Relaxed structures: TiSiO4

In TiSiO4, one Ti atom in 6 was replaced by Zr, Hf or Ta. All runs used one cell of 36 atoms, in which the atoms and the lattice relaxed.

TiSiO4 (C2), relaxed in PBEsol:
{"group": "C2", "cell": {"a": 9.16, "b": 5.189, "c": 9.151, "beta": 91.89}, "sites": [["O", "2a", 0, 0.4381, 0], ["O", "2b", 0, 0.4055, 0.5], ["O", "4c", 0.172, 0.5073, 0.7304], ["O", "4c", 0.1867, 0.8859, 0.9768], ["O", "4c", 0.2399, 0.6857, 0.4698], ["Si", "4c", 0.1678, 0.4473, 0.5563], ["Ti", "4c", 0.1673, 0.552, 0.9257]]}

TiSiO4 (C2), relaxed in r2SCAN:
{"group": "C2", "cell": {"a": 9.124, "b": 5.144, "c": 9.13, "beta": 92.16}, "sites": [["O", "2a", 0, 0.4408, 0], ["O", "2b", 0, 0.3963, 0.5], ["O", "4c", 0.1726, 0.5087, 0.7289], ["O", "4c", 0.1851, 0.8959, 0.9745], ["O", "4c", 0.2392, 0.6781, 0.4669], ["Si", "4c", 0.1679, 0.4413, 0.556], ["Ti", "4c", 0.1672, 0.5576, 0.9247]]}

Zr substituting for Ti in TiSiO4 (C2), 1 in 6, relaxed in PBEsol:
36
Lattice="4.5952 -7.7723 -0.0905 -4.5847 -7.7661 0.0942 0.1744 0.0021 -9.2355" pbc="T T T"
O 0.196 -13.197 -9.193
O 0.064 -8.102 -9.125
O -1.492 -10.852 -8.964
O -1.556 -5.726 -9
O 3.166 -8.442 -8.923
Ti 3.325 -10.191 -8.593
Ti -1.336 -12.58 -8.476
Ti -1.472 -7.46 -8.48
O -1.422 -12.825 -6.687
O -1.592 -7.655 -6.688
O -1.327 -2.773 -6.734
Si 3.143 -5.436 -5.204
Si -1.489 -8.031 -5.114
Si -1.42 -2.922 -5.122
O 2.274 -6.791 -5.009
O -2.305 -9.413 -4.873
O -2.288 -4.251 -4.796
O 0.067 -8.238 -4.71
O 0.079 -13.452 -4.605
O 2.444 -9.398 -4.579
O 0.076 -3.075 -4.517
O 2.462 -4.227 -4.363
Si 1.608 -8.054 -4.237
O -2.145 -6.84 -4.226
Si 1.63 -2.859 -4.107
Si -2.992 -5.474 -4.003
O 1.65 -7.814 -2.634
O 1.583 -12.922 -2.503
O -2.871 -10.275 -2.431
Ti 1.546 -12.636 -0.723
Zr 1.571 -7.565 -0.7
Ti -3.001 -10.056 -0.642
O 1.767 -10.891 -0.302
O -2.95 -8.321 -0.151
O 1.778 -5.694 -0.206
O 0.065 -2.979 -0.075

Hf substituting for Ti in TiSiO4 (C2), 1 in 6, relaxed in PBEsol:
36
Lattice="4.5943 -7.8005 -0.0813 -4.5926 -7.7996 0.0838 0.1547 0.0015 -9.239" pbc="T T T"
O 0.153 -13.276 -9.226
O 0.05 -8.149 -9.157
O -1.524 -10.914 -8.98
O 3.117 -8.484 -8.984
O -1.595 -5.799 -8.994
Ti 3.271 -10.223 -8.591
Ti -1.362 -12.642 -8.487
Ti -1.494 -7.536 -8.5
O -1.415 -12.875 -6.696
O -1.612 -7.748 -6.71
O -1.403 -2.718 -6.731
Si 3.148 -5.444 -5.2
Si -1.49 -8.061 -5.123
Si -1.442 -2.899 -5.12
O 2.312 -6.82 -5.008
O -2.275 -9.447 -4.822
O -2.277 -4.248 -4.79
O 0.074 -8.221 -4.729
O 0.075 -13.455 -4.594
O 0.075 -3.04 -4.566
O 2.425 -9.424 -4.521
O 2.43 -4.247 -4.375
O -2.16 -6.85 -4.276
Si 1.607 -8.056 -4.227
Si 1.618 -2.869 -4.103
Si -2.987 -5.479 -4.015
O 1.622 -7.785 -2.63
O -2.932 -10.368 -2.426
O -2.985 -5.19 -2.418
Ti 1.544 -12.722 -0.716
Hf 1.556 -7.564 -0.707
Ti -3.03 -10.13 -0.638
O 1.758 -10.985 -0.279
O -2.955 -8.39 -0.172
O 1.758 -5.716 -0.175
O 0.05 -3.002 -0.023

Ta substituting for Ti in TiSiO4 (C2), 1 in 6, spin-polarized, relaxed in PBEsol:
36
Lattice="4.5966 -7.7628 -0.1092 -4.5988 -7.764 0.102 0.2013 -0.0042 -9.1989" pbc="T T T"
O 0.206 -13.102 -9.116
O 3.097 -8.337 -8.953
O -1.484 -10.789 -8.893
O -1.541 -5.674 -8.854
Ti 3.28 -10.153 -8.574
Ti -1.424 -7.423 -8.451
Ti -1.343 -12.52 -8.441
O 3.092 -5.096 -6.767
O -1.467 -7.752 -6.668
O -1.445 -2.711 -6.685
Si 3.146 -5.474 -5.195
Si -1.46 -8.099 -5.088
Si -1.429 -2.96 -5.086
O 2.306 -6.856 -4.982
O -2.264 -9.488 -4.86
O -2.268 -4.307 -4.766
O 0.083 -13.474 -4.636
O 0.083 -8.283 -4.597
O 0.1 -3.122 -4.577
O 2.466 -9.458 -4.448
O 2.462 -4.297 -4.313
Si 1.635 -8.099 -4.2
O -2.161 -6.905 -4.246
Si 1.637 -2.911 -4.099
Si -2.992 -5.532 -3.987
O 1.701 -7.792 -2.586
O -2.934 -10.304 -2.425
O -3.016 -5.243 -2.397
Ti 1.546 -12.629 -0.728
Ta 1.602 -7.471 -0.744
Ti -3.016 -9.99 -0.636
O 1.769 -10.861 -0.387
O 1.795 -5.68 -0.368
O -2.908 -8.231 -0.216
O -0.02 -7.943 -0.032
O 0.049 -2.826 -0.002
